YMn2PbSi (I4mm)

YMn2PbSi was built from YMn2GeSi (I4mm) by replacing Ge by Pb.

How was it computed?
PBEsol: plane-wave DFT (VASP), gave the structure
MACE-MPA-0: machine-learned potential, relaxed for itself

Computing times, on virtual CPUs of a shared AMD EPYC server
Method | k-points | One run
PBEsol (VASP) | 10×10×10 | not given
rMS-RPBEl (VASP) | 10×10×10 | not given
MACE-MPA-0 | n/a | under 1 s on 1 CPU
PBEsol+DMFT (w2dynamics) | 12×12×12 | 6.7 min on 8 CPUs
One run is the wall time to compute the 5-atom cell from scratch, at fixed geometry with those k-points, plus any analysis of its bands, orbitals and charges, which differs between methods. DMFT's k-points and times are for primitive cells, which can have fewer atoms, and one run covers its bands and all the iterations of its loop.

The formation energy's elemental references include antiferromagnetic fcc Mn. The anisotropy is the energy with the spins across an axis, as a mean over such directions, less that with them along it. Here that axis is the crystal's main axis of symmetry. It is the spin-orbit part alone, with no dipolar or shape energy, for a perfectly ordered crystal at 0 K, from the magnetic force theorem on a finer k-mesh than the one listed (in the first method, 17×17×17). In tests on 17 metals, PBEsol gave the measured sign for 16, but came within a factor of two for only 10. Bulk YMn2PbSi was computed with parallel spins. At its relaxed geometry under PBEsol, the lower of two antiparallel starts ends about 20 meV per magnetic atom lower, so the moment, gap and stability given are not the ground state's.

Where are the atoms?
Tetragonal, I4mm (No. 107), with a = 3.929 Å, c = 11.641 Å
Si 2a (0, 0, 0.3771)
Mn 4b (0, 1/2, 0.2700)
Pb 2a (0, 0, 0.6167)
Y 2a (0, 0, 0.9779)

What does the calculation predict?
Method | Formation energy (eV/atom) | Spin moment per atom (μB) | Volume per atom (Å³) | Magnetocrystalline anisotropy (positive for an easy axis), in meV/atom
PBEsol | −0.241 | 0.81 | 17.97 | 0.378
MACE-MPA-0 | −0.208 | n/a | 19.29 | n/a

It has no band gap in PBEsol, and the states at the Fermi level are mainly Mn d. In GPAW, PBEsol gives a magnetocrystalline anisotropy (positive for an easy axis) of 0.345 meV/atom. Dynamical mean-field theory (PBEsol+DMFT in w2dynamics; U = 6 eV and J = 0.76 eV on Mn d) describes the paramagnet at 600 K. Such results depend on U and J. The paramagnet is a bad metal, in which d electrons of Mn scatter too strongly to form quasiparticles, so it has no mass enhancement. It has unscreened d moments of up to 2.4 μB.

What is known of its stability?
At 0 K, MACE-MPA-0 finds no imaginary vibration in a supercell of 40 atoms.